Relaxed structures: V2AlC

One point defect at a time was put into V2AlC: C-on-Al antisite; V-on-Al antisite; N interstitial. The perfect cell has 32 atoms. Its lattice was held, and the atoms relaxed.

A neutral V-on-Al antisite in V2AlC (P63/mmc), 32-atom cell, relaxed in r2SCAN (VASP):
{"group": "P-6m2", "cell": {"a": 5.774, "c": 13.119}, "sites": [["Al", "1f", "2/3", "1/3", 0.5], ["Al", "3j", 0.0052, 0.5026, 0], ["Al", "3k", 0.1666, 0.3331, 0.5], ["C", "2h", "1/3", "2/3", 0.2515], ["C", "6n", 0.3344, 0.1672, 0.2501], ["V", "1a", 0, 0, 0], ["V", "2g", 0, 0, 0.3359], ["V", "2i", "2/3", "1/3", 0.1643], ["V", "6n", 0.1667, 0.3333, 0.1644], ["V", "6n", 0.5002, 0.0004, 0.3366]]}

A neutral V-on-Al antisite in V2AlC (P63/mmc), 32-atom cell, relaxed in PBEsol (VASP):
{"group": "P-6m2", "cell": {"a": 5.762, "c": 13.03}, "sites": [["Al", "1f", "2/3", "1/3", 0.5], ["Al", "3j", 0.0037, 0.5018, 0], ["Al", "3k", 0.1666, 0.3332, 0.5], ["C", "2h", "1/3", "2/3", 0.2509], ["C", "6n", 0.3342, 0.1671, 0.25], ["V", "1a", 0, 0, 0], ["V", "2g", 0, 0, 0.335], ["V", "2i", "2/3", "1/3", 0.1652], ["V", "6n", 0.1662, 0.3323, 0.1651], ["V", "6n", 0.5001, 0.0003, 0.3357]]}

A neutral N interstitial in V2AlC (P63/mmc), 32-atom cell, relaxed in r2SCAN (VASP):
{"group": "P-6m2", "cell": {"a": 5.774, "c": 13.119}, "sites": [["Al", "1d", "1/3", "2/3", 0.5], ["Al", "1e", "2/3", "1/3", 0], ["Al", "3j", 0.1515, 0.3031, 0], ["Al", "3k", 0.3339, 0.167, 0.5], ["C", "2g", 0, 0, 0.2513], ["C", "6n", 0.0018, 0.5009, 0.2492], ["N", "1c", "1/3", "2/3", 0], ["V", "2h", "1/3", "2/3", 0.1566], ["V", "2i", "2/3", "1/3", 0.3354], ["V", "6n", 0.1677, 0.3354, 0.3355], ["V", "6n", 0.3327, 0.1663, 0.166]]}

A neutral N interstitial in V2AlC (P63/mmc), 32-atom cell, relaxed in PBEsol (VASP):
{"group": "P-6m2", "cell": {"a": 5.762, "c": 13.03}, "sites": [["Al", "1d", "1/3", "2/3", 0.5], ["Al", "1e", "2/3", "1/3", 0], ["Al", "3j", 0.1509, 0.3018, 0], ["Al", "3k", 0.3341, 0.167, 0.5], ["C", "2g", 0, 0, 0.2513], ["C", "6n", 0.0023, 0.5012, 0.249], ["N", "1c", "1/3", "2/3", 0], ["V", "2h", "1/3", "2/3", 0.1573], ["V", "2i", "2/3", "1/3", 0.3344], ["V", "6n", 0.1677, 0.3353, 0.3346], ["V", "6n", 0.3326, 0.1663, 0.1667]]}
